Relaxed structures: Cd6S2Te3Se

In Cd6S2Te3Se, every Cd atom was replaced by Mg, Zn, Ge or Hg. Each began in the structure of Cd6S2Te3Se, and the atoms and the lattice relaxed within its symmetry.

Cd6S2Te3Se (Cm), relaxed in HSE06:
{"group": "Cm", "cell": {"a": 23.081, "b": 4.427, "c": 7.671, "beta": 109.4}, "sites": [["Cd", "2a", 0.001, 0, 0.0032], ["Cd", "2a", 0.1768, 0.5, 0.0087], ["Cd", "2a", 0.1783, 0, 0.5126], ["Cd", "2a", 0.326, 0, 0.0044], ["Cd", "2a", 0.327, 0.5, 0.4827], ["Cd", "2a", 0.4921, 0, 0.4897], ["S", "2a", 0.2092, 0, 0.8776], ["S", "2a", 0.2096, 0.5, 0.3741], ["Se", "2a", 0.3698, 0, 0.3712], ["Te", "2a", 0.0472, 0, 0.3859], ["Te", "2a", 0.0472, 0.5, 0.8751], ["Te", "2a", 0.3721, 0.5, 0.871]]}

Mg6S2Te3Se (Cm), relaxed in PBEsol:
{"group": "Cm", "cell": {"a": 22.44, "b": 4.302, "c": 7.433, "beta": 109.22}, "sites": [["Mg", "2a", 0.001, 0, 0.0039], ["Mg", "2a", 0.1784, 0.5, 0.0104], ["Mg", "2a", 0.181, 0, 0.5152], ["Mg", "2a", 0.3239, 0, 0.0061], ["Mg", "2a", 0.3256, 0.5, 0.4774], ["Mg", "2a", 0.4909, 0, 0.4875], ["S", "2a", 0.209, 0, 0.8784], ["S", "2a", 0.21, 0.5, 0.3736], ["Se", "2a", 0.3686, 0, 0.3707], ["Te", "2a", 0.0481, 0.5, 0.8744], ["Te", "2a", 0.0489, 0, 0.3892], ["Te", "2a", 0.3708, 0.5, 0.8694]]}

Mg6S2Te3Se (Cm), relaxed in r2SCAN:
{"group": "Cm", "cell": {"a": 22.511, "b": 4.317, "c": 7.466, "beta": 109.28}, "sites": [["Mg", "2a", 0.0007, 0, 0.0032], ["Mg", "2a", 0.1782, 0.5, 0.0103], ["Mg", "2a", 0.1805, 0, 0.5146], ["Mg", "2a", 0.3241, 0, 0.0065], ["Mg", "2a", 0.326, 0.5, 0.4777], ["Mg", "2a", 0.4912, 0, 0.4886], ["S", "2a", 0.2094, 0, 0.8789], ["S", "2a", 0.2105, 0.5, 0.3739], ["Se", "2a", 0.3688, 0, 0.3704], ["Te", "2a", 0.0479, 0.5, 0.8751], ["Te", "2a", 0.0483, 0, 0.3877], ["Te", "2a", 0.3707, 0.5, 0.8694]]}

Mg6S2Te3Se (Cm), relaxed in HSE06:
{"group": "Cm", "cell": {"a": 22.538, "b": 4.309, "c": 7.469, "beta": 109.34}, "sites": [["Mg", "2a", 0.0007, 0, 0.0033], ["Mg", "2a", 0.1782, 0.5, 0.0103], ["Mg", "2a", 0.1805, 0, 0.5146], ["Mg", "2a", 0.324, 0, 0.0062], ["Mg", "2a", 0.3258, 0.5, 0.4778], ["Mg", "2a", 0.4912, 0, 0.4886], ["S", "2a", 0.2094, 0, 0.8787], ["S", "2a", 0.2105, 0.5, 0.374], ["Se", "2a", 0.3688, 0, 0.3704], ["Te", "2a", 0.048, 0.5, 0.875], ["Te", "2a", 0.0484, 0, 0.3878], ["Te", "2a", 0.3708, 0.5, 0.8694]]}

Zn6S2Te3Se (Cm), relaxed in PBEsol:
{"group": "Cm", "cell": {"a": 21.163, "b": 4.088, "c": 7.055, "beta": 109.35}, "sites": [["S", "2a", 0.2098, 0, 0.8786], ["S", "2a", 0.21, 0.5, 0.374], ["Se", "2a", 0.3695, 0, 0.3709], ["Te", "2a", 0.0466, 0, 0.3849], ["Te", "2a", 0.0469, 0.5, 0.8751], ["Te", "2a", 0.3718, 0.5, 0.8712], ["Zn", "2a", 0.001, 0, 0.0025], ["Zn", "2a", 0.1776, 0.5, 0.009], ["Zn", "2a", 0.1789, 0, 0.5134], ["Zn", "2a", 0.3257, 0, 0.0054], ["Zn", "2a", 0.3266, 0.5, 0.4814], ["Zn", "2a", 0.4919, 0, 0.4897]]}

Zn6S2Te3Se (Cm), relaxed in r2SCAN:
{"group": "Cm", "cell": {"a": 21.307, "b": 4.116, "c": 7.109, "beta": 109.39}, "sites": [["S", "2a", 0.21, 0, 0.879], ["S", "2a", 0.2103, 0.5, 0.3742], ["Se", "2a", 0.3696, 0, 0.3707], ["Te", "2a", 0.0464, 0, 0.3841], ["Te", "2a", 0.0468, 0.5, 0.8755], ["Te", "2a", 0.3716, 0.5, 0.8711], ["Zn", "2a", 0.0008, 0, 0.0022], ["Zn", "2a", 0.1774, 0.5, 0.009], ["Zn", "2a", 0.1787, 0, 0.5132], ["Zn", "2a", 0.3257, 0, 0.0056], ["Zn", "2a", 0.3268, 0.5, 0.4815], ["Zn", "2a", 0.4921, 0, 0.4902]]}

Zn6S2Te3Se (Cm), relaxed in HSE06:
{"group": "Cm", "cell": {"a": 21.462, "b": 4.129, "c": 7.153, "beta": 109.47}, "sites": [["S", "2a", 0.21, 0, 0.5411], ["S", "2a", 0.2103, 0.5, 0.0463], ["Se", "2a", 0.3697, 0, 0.3686], ["Te", "2a", 0.0465, 0, 0.7087], ["Te", "2a", 0.0468, 0.5, 0.2181], ["Te", "2a", 0.3716, 0.5, 0.8722], ["Zn", "2a", 0.0008, 0, 0.9992], ["Zn", "2a", 0.1772, 0.5, 0.3456], ["Zn", "2a", 0.1786, 0, 0.8442], ["Zn", "2a", 0.3257, 0, 0.6459], ["Zn", "2a", 0.3268, 0.5, 0.172], ["Zn", "2a", 0.4922, 0, 0.4941]]}

Ge6S2Te3Se (Cm), relaxed in r2SCAN (doubtful: it relaxed to a cell whose proportions differ from the given one's by over 8%):
{"group": "Cm", "cell": {"a": 20.408, "b": 4.019, "c": 7.844, "beta": 108.62}, "sites": [["Ge", "2a", 0.159, 0, 0.4651], ["Ge", "2a", 0.1618, 0.5, 0.9904], ["Ge", "2a", 0.3019, 0, 0.9738], ["Ge", "2a", 0.3128, 0.5, 0.4644], ["Ge", "2a", 0.4791, 0, 0.4815], ["Ge", "2a", 0.48, 0.5, 0.9509], ["S", "2a", 0.227, 0.5, 0.6172], ["S", "2a", 0.2271, 0, 0.1648], ["Se", "2a", 0.3883, 0, 0.6469], ["Te", "2a", 0.0623, 0.5, 0.1573], ["Te", "2a", 0.0674, 0, 0.6742], ["Te", "2a", 0.3895, 0.5, 0.1573]]}

Ge6S2Te3Se (Cm), relaxed in HSE06 (doubtful: it relaxed to a cell whose proportions differ from the given one's by over 8%):
{"group": "Cm", "cell": {"a": 20.398, "b": 4.008, "c": 7.763, "beta": 108.88}, "sites": [["Ge", "2a", 0.1592, 0, 0.4608], ["Ge", "2a", 0.1616, 0.5, 0.993], ["Ge", "2a", 0.2999, 0, 0.9726], ["Ge", "2a", 0.3127, 0.5, 0.4618], ["Ge", "2a", 0.4786, 0.5, 0.9436], ["Ge", "2a", 0.4794, 0, 0.4816], ["S", "2a", 0.2276, 0.5, 0.6161], ["S", "2a", 0.2278, 0, 0.174], ["Se", "2a", 0.3898, 0, 0.6508], ["Te", "2a", 0.0618, 0.5, 0.1576], ["Te", "2a", 0.0688, 0, 0.677], ["Te", "2a", 0.3891, 0.5, 0.1548]]}

Hg6S2Te3Se (Cm), relaxed in PBEsol (doubtful):
{"group": "Cm", "cell": {"a": 22.933, "b": 4.416, "c": 7.621, "beta": 109.15}, "sites": [["Hg", "2a", 0.0032, 0, 0.0065], ["Hg", "2a", 0.1767, 0.5, 0.0088], ["Hg", "2a", 0.178, 0, 0.5129], ["Hg", "2a", 0.3263, 0, 0.0003], ["Hg", "2a", 0.3266, 0.5, 0.4884], ["Hg", "2a", 0.4896, 0, 0.4849], ["S", "2a", 0.2089, 0.5, 0.3737], ["S", "2a", 0.2094, 0, 0.8774], ["Se", "2a", 0.3687, 0, 0.3696], ["Te", "2a", 0.047, 0, 0.3881], ["Te", "2a", 0.0473, 0.5, 0.8715], ["Te", "2a", 0.3745, 0.5, 0.8741]]}

Hg6S2Te3Se (Cm), relaxed in r2SCAN:
{"group": "Cm", "cell": {"a": 23.14, "b": 4.456, "c": 7.696, "beta": 109.21}, "sites": [["Hg", "2a", 0.004, 0, 0.008], ["Hg", "2a", 0.1763, 0.5, 0.008], ["Hg", "2a", 0.1782, 0, 0.5131], ["Hg", "2a", 0.3264, 0, 0.9995], ["Hg", "2a", 0.3268, 0.5, 0.4902], ["Hg", "2a", 0.4889, 0, 0.4831], ["S", "2a", 0.209, 0.5, 0.3735], ["S", "2a", 0.2095, 0, 0.8774], ["Se", "2a", 0.3683, 0, 0.3691], ["Te", "2a", 0.0469, 0, 0.3887], ["Te", "2a", 0.0471, 0.5, 0.8707], ["Te", "2a", 0.3748, 0.5, 0.8749]]}

Hg6S2Te3Se (Cm), relaxed in HSE06:
{"group": "Cm", "cell": {"a": 23.121, "b": 4.451, "c": 7.703, "beta": 109.44}, "sites": [["Hg", "2a", 0.0023, 0, 0.0044], ["Hg", "2a", 0.1756, 0.5, 0.0074], ["Hg", "2a", 0.1769, 0, 0.5119], ["Hg", "2a", 0.3269, 0, 0.0017], ["Hg", "2a", 0.3275, 0.5, 0.4881], ["Hg", "2a", 0.4911, 0, 0.4867], ["S", "2a", 0.2097, 0.5, 0.3747], ["S", "2a", 0.2098, 0, 0.8782], ["Se", "2a", 0.3696, 0, 0.3707], ["Te", "2a", 0.0465, 0, 0.3856], ["Te", "2a", 0.0467, 0.5, 0.8731], ["Te", "2a", 0.3736, 0.5, 0.8736]]}

Hg6S2Te3Se (Cm), held on the lattice of Cd6S2Te3Se, relaxed in PBEsol:
{"group": "Cm", "cell": {"a": 22.791, "b": 4.39, "c": 7.577, "beta": 109.27}, "sites": [["Hg", "2a", 0.0043, 0, 0.009], ["Hg", "2a", 0.177, 0.5, 0.008], ["Hg", "2a", 0.1784, 0, 0.5129], ["Hg", "2a", 0.3263, 0.5, 0.4891], ["Hg", "2a", 0.3264, 0, 0.999], ["Hg", "2a", 0.4886, 0, 0.4834], ["S", "2a", 0.2083, 0.5, 0.3729], ["S", "2a", 0.2093, 0, 0.8769], ["Se", "2a", 0.3678, 0, 0.3689], ["Te", "2a", 0.0471, 0, 0.3907], ["Te", "2a", 0.0474, 0.5, 0.8708], ["Te", "2a", 0.3752, 0.5, 0.8747]]}

Hg6S2Te3Se (Cm), held on the lattice of Cd6S2Te3Se, relaxed in r2SCAN:
{"group": "Cm", "cell": {"a": 23.014, "b": 4.432, "c": 7.656, "beta": 109.3}, "sites": [["Hg", "2a", 0.0053, 0, 0.0103], ["Hg", "2a", 0.1766, 0.5, 0.0076], ["Hg", "2a", 0.1785, 0, 0.5131], ["Hg", "2a", 0.3265, 0, 0.998], ["Hg", "2a", 0.3266, 0.5, 0.4914], ["Hg", "2a", 0.4878, 0, 0.4812], ["S", "2a", 0.2085, 0.5, 0.373], ["S", "2a", 0.2095, 0, 0.8771], ["Se", "2a", 0.3673, 0, 0.3682], ["Te", "2a", 0.047, 0, 0.3909], ["Te", "2a", 0.0472, 0.5, 0.8695], ["Te", "2a", 0.3756, 0.5, 0.8759]]}

Hg6S2Te3Se (Cm), held on the lattice of Cd6S2Te3Se, relaxed in HSE06:
{"group": "Cm", "cell": {"a": 23.081, "b": 4.427, "c": 7.671, "beta": 109.4}, "sites": [["Hg", "2a", 0.0025, 0, 0.0055], ["Hg", "2a", 0.1755, 0.5, 0.0071], ["Hg", "2a", 0.177, 0, 0.5115], ["Hg", "2a", 0.3266, 0, 0.0011], ["Hg", "2a", 0.3274, 0.5, 0.4884], ["Hg", "2a", 0.4906, 0, 0.4866], ["S", "2a", 0.2098, 0.5, 0.3745], ["S", "2a", 0.2098, 0, 0.8778], ["Se", "2a", 0.3695, 0, 0.3704], ["Te", "2a", 0.0467, 0, 0.3866], ["Te", "2a", 0.0469, 0.5, 0.8729], ["Te", "2a", 0.3739, 0.5, 0.8739]]}
